Crystal record: Mg2Ni3N (R-3m)

This crystal was modelled from Mg2Ni3P (R-3m) by replacing P by N.

Method
The geometry is from PBEsol (420 eV cutoff) under symmetry constraints. Values from the machine-learned potential SevenNet-0 follow a separate relaxation.

Computing times, on virtual CPUs of a shared Intel Xeon (Granite Rapids) server
Method | k-points | One run
PBEsol | 10×10×10 | 54 s on 1 CPU
r2SCAN | 10×10×10 | 71 s on 1 CPU
SevenNet-0 | n/a | under 1 s on 1 CPU
One run is the wall time to compute the 6-atom cell from scratch, at fixed geometry with those k-points, plus any analysis of its bands, orbitals and charges, which differs between methods.

A machine-learned potential finds that this structure, once disturbed, distorts and gains at least 255 meV per atom. The properties listed below are for a state with no moment on Ni. The plasma energy is the unscreened one, from the bands' slopes on the Fermi surface, which was sampled on a fine grid of its own, and not on the k-mesh. It is not the plasmon's energy, which is shifted by transitions between bands. Among metals that have been measured, Drude fits to optical data mostly come within 10% of such values for simple and noble metals. They are up to about 40% lower for transition metals and their compounds, and lower still for strongly correlated ones. The mean over directions is a root mean square, and can be far from the value in any one direction: here the values in the basal plane and along c differ by a factor of up to 1.5. The product ρλ of resistivity and mean free path follows from the Fermi surface alone, which was sampled on a fine grid of its own, and not on the k-mesh. It assumes one mean free path λ for all electrons, and gives neither ρ nor λ by itself. The smaller it is, the less resistivity a thin film's or wire's surfaces add. As a guide to real films it is rough: among metals that have been measured, fits to resistivity against thickness match it for some, and are larger for most, at times tenfold. The mean over directions is a harmonic one, and can be far from the value in any one direction: here the values in the basal plane and along c differ by a factor of up to 1.8.

Structure
data_Mg2Ni3N
_symmetry_space_group_name_H-M 'R-3m'
_symmetry_Int_Tables_number 166
_cell_length_a 4.822
_cell_length_b 4.822
_cell_length_c 10.176
_cell_angle_alpha 90
_cell_angle_beta 90
_cell_angle_gamma 120
loop_
_atom_site_label
_atom_site_fract_x
_atom_site_fract_y
_atom_site_fract_z
Mg1 0 0 0.3738
N1 0 0 0
Ni1 0 0.5 0.5

Properties
Property | Method and value
Formation energy (eV/atom) | PBEsol gives 0.118, SevenNet-0 gives 0.073
Volume per atom (Å³) | PBEsol gives 11.39, SevenNet-0 gives 11.44
Drude plasma energy (mean over directions), in eV | PBEsol gives 4.20
Resistivity times mean free path, ρλ (mean over directions), in 10⁻¹⁶ Ω m² | PBEsol gives 12.4

It has no band gap in PBEsol, and the states at the Fermi level are mainly Ni d.

Stability
At 0 K, PBEsol finds it unstable, with imaginary vibration at the zone centre (down to 318i cm⁻¹). In PBEsol it is unstable against its elements.